Relaxed structures: Co5Pt2Cu

Biaxial strain was applied to Co5Pt2Cu in the (0001) plane. Positive strain is tensile. The atoms and the rest of the lattice relaxed, so that the only stress is the imposed one.

Co5Pt2Cu (P3m1), +0.5% biaxial strain in the (0001) plane, spin-polarized, relaxed in PBEsol (VASP):
{"group": "P3m1", "cell": {"a": 2.609, "c": 16.379}, "sites": [["Co", "1b", "1/3", "2/3", 0.0648], ["Co", "1b", "1/3", "2/3", 0.328], ["Co", "1b", "1/3", "2/3", 0.5616], ["Co", "1c", "2/3", "1/3", 0.4428], ["Co", "1c", "2/3", "1/3", 0.6754], ["Cu", "1b", "1/3", "2/3", 0.7977], ["Pt", "1c", "2/3", "1/3", 0.1959], ["Pt", "1c", "2/3", "1/3", 0.9338]]}

Co5Pt2Cu (P3m1), +1% biaxial strain in the (0001) plane, spin-polarized, relaxed in PBEsol (VASP):
{"group": "P3m1", "cell": {"a": 2.622, "c": 16.318}, "sites": [["Co", "1b", "1/3", "2/3", 0.0648], ["Co", "1b", "1/3", "2/3", 0.3279], ["Co", "1b", "1/3", "2/3", 0.5616], ["Co", "1c", "2/3", "1/3", 0.4428], ["Co", "1c", "2/3", "1/3", 0.6755], ["Cu", "1b", "1/3", "2/3", 0.7978], ["Pt", "1c", "2/3", "1/3", 0.1958], ["Pt", "1c", "2/3", "1/3", 0.9338]]}

Co5Pt2Cu (P3m1), +1.5% biaxial strain in the (0001) plane, spin-polarized, relaxed in PBEsol (VASP):
{"group": "P3m1", "cell": {"a": 2.635, "c": 16.256}, "sites": [["Co", "1b", "1/3", "2/3", 0.0647], ["Co", "1b", "1/3", "2/3", 0.3278], ["Co", "1b", "1/3", "2/3", 0.5617], ["Co", "1c", "2/3", "1/3", 0.4428], ["Co", "1c", "2/3", "1/3", 0.6755], ["Cu", "1b", "1/3", "2/3", 0.7979], ["Pt", "1c", "2/3", "1/3", 0.1958], ["Pt", "1c", "2/3", "1/3", 0.9339]]}

Co5Pt2Cu (P3m1), +1.5% biaxial strain in the (0001) plane, other dimensions held, spin-polarized, relaxed in PBEsol (VASP):
{"group": "P3m1", "cell": {"a": 2.635, "c": 16.438}, "sites": [["Co", "1b", "1/3", "2/3", 0.0649], ["Co", "1b", "1/3", "2/3", 0.3277], ["Co", "1b", "1/3", "2/3", 0.5616], ["Co", "1c", "2/3", "1/3", 0.4425], ["Co", "1c", "2/3", "1/3", 0.6752], ["Cu", "1b", "1/3", "2/3", 0.798], ["Pt", "1c", "2/3", "1/3", 0.1958], ["Pt", "1c", "2/3", "1/3", 0.9342]]}
